Tetragonal Hf3V2C3N2 from first principles

This crystal was built from Hf3Nb2C3N2 (I4/mmm; itself made from HfC by substitution) by replacing Nb by V.

The DFT code relaxed the cell in PBEsol, with the DFT code's soft PAW datasets, plane waves to 420 eV, Gaussian smearing of 0.1 eV. A copy was also relaxed with the hybrid HSE06, the machine-learned potential SevenNet-0 and r2SCAN.

Computing times, on virtual CPUs of a shared AMD EPYC server
Method | k-points | One run
PBEsol | 10×10×10 | 77 s on 1 CPU
r2SCAN | 10×10×10 | 51 s on 1 CPU
HSE06 | 10×10×10 | 38 s on 16 CPUs
SevenNet-0 | n/a | under 1 s on 1 CPU
PBEsol+DMFT (w2dynamics) | 12×12×12 | not given
One run is the wall time to compute the 10-atom cell from scratch, at fixed geometry with those k-points, plus any analysis of its bands, orbitals and charges, which differs between methods. DMFT's k-points and times are for primitive cells, which can have fewer atoms, and one run covers its bands and all the iterations of its loop.

The formation energy's elemental references include diamond-cubic C. HSE06 tends to make a metal's bands too wide and its moments too large, so a GGA is often nearer to measurement. The density of states is a broadened average over interpolated bands, and can be 20% or more from the value at the Fermi level itself.

Tetragonal, I4/mmm (No. 139), with a = 3.113 Å, c = 22.079 Å
C 4e (0, 0, 0.2944), 2b (0, 0, 1/2)
N 4e (0, 0, 0.1038)
V 4e (0, 0, 0.2060)
Hf 4e (0, 0, 0.3936), 2a (0, 0, 0)

Property | Method and value
Formation energy (eV/atom) | PBEsol gives −1.096, HSE06 gives −1.075, SevenNet-0 gives −1.079, r2SCAN gives −1.173
Volume per atom (Å³) | PBEsol gives 10.70, HSE06 gives 10.84, SevenNet-0 gives 11.17, r2SCAN gives 10.93
Bulk modulus (GPa) | PBEsol gives 269, SevenNet-0 gives 246, r2SCAN gives 260
Density of states at E_F (states/eV per atom) | PBEsol gives 0.47, HSE06 gives 0.34, r2SCAN gives 0.47
Shear modulus (GPa) | PBEsol gives 183, SevenNet-0 gives 99, r2SCAN gives 181
Debye temperature from elasticity (K) | PBEsol gives 614, SevenNet-0 gives 460, r2SCAN gives 612
Highest phonon at Γ (cm⁻¹) | PBEsol gives 725, SevenNet-0 gives 711, r2SCAN gives 720

It has no band gap in PBEsol, and the states at the Fermi level are mainly V d. It has none in HSE06 either. Dynamical mean-field theory (PBEsol+DMFT in w2dynamics; U = 5.8 eV and J = 0.64 eV on V d; a static U of 6 eV on N p) describes the paramagnet at 600 K. Such results depend on U and J, and some true Mott insulators stay metals. The paramagnet is a Fermi liquid. It has a mass enhancement of 1.2 and no large unscreened d moment.

At 0 K, PBEsol finds no imaginary vibration at the zone centre.